Relaxed structures: GeSiO4

The amount of Sb in GeSiO4 was varied, by putting it in place of one Si atom in cells of 36 and 24 atoms. In each cell the atoms and the lattice relaxed.

Sb substituting for Si in GeSiO4 (P21/c), 16.7% Sb, relaxed in PBE:
36
Lattice="-2.1986 4.4251 4.7889 -5.2857 -4.4416 -0.0294 3.0666 -4.4338 4.8323" pbc="T T T"
Ge -2.643 -2.221 -0.015
Si 0 0 0
O -3.868 -3.575 0.712
O -0.019 -0.833 1.635
O -2.555 -1.394 1.701
Ge -3.699 -4.471 2.39
Si -1.12 -2.187 2.371
Ge -3.742 -0.008 2.38
Sb -1.099 2.213 2.394
O 0.342 -2.983 3.026
O -2.178 -3.549 3.181
O -4.761 -3.091 3.196
O -2.324 0.814 3.277
O -1.068 -5.775 3.99
O -1.118 -1.32 3.962
O -3.612 -5.25 4.112
O -3.69 -0.841 4.148
O -6.312 -1.271 4.174
Si -2.153 -4.401 4.738
Ge 0.377 -2.191 4.717
Ge -4.795 -2.259 4.875
Si -2.265 -0.049 4.853
O -0.728 -3.61 5.444
O 1.895 -3.179 5.417
O -0.806 0.8 5.48
O -3.299 -3.13 5.629
O -3.35 1.324 5.602
O -2.094 -5.264 6.314
O 0.343 -1.359 6.396
O -2.24 -0.901 6.411
O -4.76 -1.467 6.566
Si -3.298 -2.263 7.221
Ge -0.718 0.02 7.202
O -1.862 -3.057 7.891
O -4.399 -3.618 7.957
O -0.549 -0.875 8.88

Sb substituting for Si in GeSiO4 (P21/c), 25% Sb, relaxed in PBE:
24
Lattice="-3.1087 0.0024 -4.8861 2.2262 4.4817 -4.851 2.2073 -4.4544 -4.8343" pbc="T T T"
O 1.286 -0.805 -12.917
O 0.235 -1.323 -10.538
O 0.585 0.838 -9.055
O 3.267 1.283 -9.061
O 0.506 -3.566 -8.987
O -0.795 -0.808 -8.172
O 1.696 3.103 -8.067
O 1.852 -1.41 -7.952
Ge 0.662 0.015 -7.286
O -0.528 1.439 -6.62
O -0.371 -3.073 -6.504
O 2.12 0.838 -6.399
O 0.819 3.596 -5.584
O -1.942 -1.253 -5.51
O 0.74 -0.808 -5.517
Ge -0.451 -2.226 -4.86
Ge -0.441 2.242 -4.869
Si 2.217 0.014 -4.843
O 1.09 1.353 -4.034
Sb 1.104 -2.227 -2.417
Ge -1.554 0.001 -2.443
Si 1.113 2.241 -2.425
O 0.038 0.834 -1.655
Si 0 0 0
